Relaxed structures: Ca2MnN2

In Ca2MnN2, every Mn atom was replaced by Mg, Cr, Ni or Cu. Each began in the structure of Ca2MnN2, and the atoms and the lattice relaxed within its symmetry.

Ca2MnN2 (C2/m), spin-polarized, relaxed in r2SCAN:
{"group": "C2/m", "cell": {"a": 10.888, "b": 4.99, "c": 6.556, "beta": 118.89}, "sites": [["Ca", "4i", 0.0267, 0, 0.2631], ["Ca", "4i", 0.177, 0.5, 0.1129], ["Mn", "4i", 0.1302, 0.5, 0.6278], ["N", "4i", 0.0129, 0.5, 0.2951], ["N", "4i", 0.1916, 0, 0.1327]]}

Ca2MnN2 (C2/m), spin-polarized, relaxed in PBEsol:
{"group": "C2/m", "cell": {"a": 10.722, "b": 4.951, "c": 6.465, "beta": 119.57}, "sites": [["Ca", "4i", 0.0289, 0, 0.2677], ["Ca", "4i", 0.1796, 0.5, 0.1183], ["Mn", "4i", 0.1276, 0.5, 0.6275], ["N", "4i", 0.0134, 0.5, 0.2951], ["N", "4i", 0.1928, 0, 0.1322]]}

Ca2MnN2 (C2/m), spin-polarized, relaxed in r2SCAN+rVV10:
{"group": "C2/m", "cell": {"a": 10.843, "b": 4.976, "c": 6.522, "beta": 118.78}, "sites": [["Ca", "4i", 0.0262, 0, 0.2633], ["Ca", "4i", 0.1771, 0.5, 0.1143], ["Mn", "4i", 0.1304, 0.5, 0.6276], ["N", "4i", 0.0128, 0.5, 0.2942], ["N", "4i", 0.1914, 0, 0.1321]]}

Ca2MgN2 (C2/m), relaxed in r2SCAN:
{"group": "C2/m", "cell": {"a": 11.359, "b": 4.867, "c": 7.267, "beta": 120.2}, "sites": [["Ca", "4i", 0.0386, 0, 0.2418], ["Ca", "4i", 0.165, 0.5, 0.0569], ["Mg", "4i", 0.1331, 0.5, 0.6279], ["N", "4i", 0.0276, 0.5, 0.3023], ["N", "4i", 0.1821, 0, 0.1013]]}

Ca2MgN2 (C2/m), relaxed in PBEsol:
{"group": "C2/m", "cell": {"a": 11.207, "b": 4.868, "c": 7.135, "beta": 119.32}, "sites": [["Ca", "4i", 0.0355, 0, 0.2414], ["Ca", "4i", 0.1646, 0.5, 0.0614], ["Mg", "4i", 0.1347, 0.5, 0.6271], ["N", "4i", 0.0277, 0.5, 0.2977], ["N", "4i", 0.1804, 0, 0.0987]]}

Ca2MgN2 (C2/m), relaxed in r2SCAN+rVV10:
{"group": "C2/m", "cell": {"a": 11.27, "b": 4.877, "c": 7.188, "beta": 119.75}, "sites": [["Ca", "4i", 0.0372, 0, 0.2422], ["Ca", "4i", 0.1648, 0.5, 0.0606], ["Mg", "4i", 0.1335, 0.5, 0.6279], ["N", "4i", 0.0284, 0.5, 0.3007], ["N", "4i", 0.1819, 0, 0.1005]]}

Ca2CrN2 (C2/m), relaxed in r2SCAN:
{"group": "C2/m", "cell": {"a": 10.858, "b": 4.995, "c": 6.546, "beta": 119.4}, "sites": [["Ca", "4i", 0.0336, 0, 0.2747], ["Ca", "4i", 0.1802, 0.5, 0.1187], ["Cr", "4i", 0.1314, 0.5, 0.6328], ["N", "4i", 0.0104, 0.5, 0.2984], ["N", "4i", 0.1946, 0, 0.1313]]}

Ca2CrN2 (C2/m), relaxed in PBEsol:
{"group": "C2/m", "cell": {"a": 10.756, "b": 4.97, "c": 6.464, "beta": 119.27}, "sites": [["Ca", "4i", 0.0323, 0, 0.2747], ["Ca", "4i", 0.1805, 0.5, 0.1216], ["Cr", "4i", 0.1319, 0.5, 0.6319], ["N", "4i", 0.0101, 0.5, 0.2966], ["N", "4i", 0.1939, 0, 0.1299]]}

Ca2CrN2 (C2/m), relaxed in r2SCAN+rVV10:
{"group": "C2/m", "cell": {"a": 10.812, "b": 4.983, "c": 6.51, "beta": 119.28}, "sites": [["Ca", "4i", 0.0328, 0, 0.2743], ["Ca", "4i", 0.1802, 0.5, 0.1204], ["Cr", "4i", 0.1318, 0.5, 0.6326], ["N", "4i", 0.0102, 0.5, 0.2972], ["N", "4i", 0.1942, 0, 0.1303]]}

Ca2CuN2 (C2/m), relaxed in r2SCAN:
{"group": "C2/m", "cell": {"a": 10.816, "b": 4.923, "c": 6.887, "beta": 121.59}, "sites": [["Ca", "4i", 0.0436, 0, 0.264], ["Ca", "4i", 0.1757, 0.5, 0.0738], ["Cu", "4i", 0.1372, 0.5, 0.6183], ["N", "4i", 0.0243, 0.5, 0.3056], ["N", "4i", 0.1823, 0, 0.0972]]}

Ca2CuN2 (C2/m), relaxed in PBEsol:
{"group": "C2/m", "cell": {"a": 10.691, "b": 4.908, "c": 6.802, "beta": 121.4}, "sites": [["Ca", "4i", 0.0431, 0, 0.2649], ["Ca", "4i", 0.1755, 0.5, 0.0767], ["Cu", "4i", 0.1371, 0.5, 0.6189], ["N", "4i", 0.0244, 0.5, 0.3029], ["N", "4i", 0.1818, 0, 0.0957]]}

Ca2CuN2 (C2/m), relaxed in r2SCAN+rVV10:
{"group": "C2/m", "cell": {"a": 10.729, "b": 4.92, "c": 6.809, "beta": 121.15}, "sites": [["Ca", "4i", 0.0423, 0, 0.2649], ["Ca", "4i", 0.1753, 0.5, 0.0776], ["Cu", "4i", 0.1375, 0.5, 0.6183], ["N", "4i", 0.0247, 0.5, 0.3037], ["N", "4i", 0.1823, 0, 0.0969]]}

Ca2MgN2 (C2/m), held on the lattice of Ca2MnN2, relaxed in r2SCAN:
{"group": "C2/m", "cell": {"a": 10.884, "b": 4.991, "c": 6.553, "beta": 118.9}, "sites": [["Ca", "4i", 0.0353, 0, 0.2525], ["Ca", "4i", 0.1663, 0.5, 0.0847], ["Mg", "4i", 0.1346, 0.5, 0.6333], ["N", "4i", 0.0304, 0.5, 0.2901], ["N", "4i", 0.1775, 0, 0.0909]]}

Ca2MgN2 (C2/m), held on the lattice of Ca2MnN2, relaxed in PBEsol:
{"group": "C2/m", "cell": {"a": 10.723, "b": 4.952, "c": 6.463, "beta": 119.56}, "sites": [["Ca", "4i", 0.0403, 0, 0.2601], ["Ca", "4i", 0.1672, 0.5, 0.0872], ["Mg", "4i", 0.1357, 0.5, 0.6381], ["N", "4i", 0.0333, 0.5, 0.2901], ["N", "4i", 0.1734, 0, 0.0801]]}

Ca2MgN2 (C2/m), held on the lattice of Ca2MnN2, relaxed in r2SCAN+rVV10:
{"group": "C2/m", "cell": {"a": 10.84, "b": 4.977, "c": 6.519, "beta": 118.79}, "sites": [["Ca", "4i", 0.0353, 0, 0.2536], ["Ca", "4i", 0.1666, 0.5, 0.0857], ["Mg", "4i", 0.1349, 0.5, 0.6334], ["N", "4i", 0.0303, 0.5, 0.2895], ["N", "4i", 0.1772, 0, 0.0902]]}
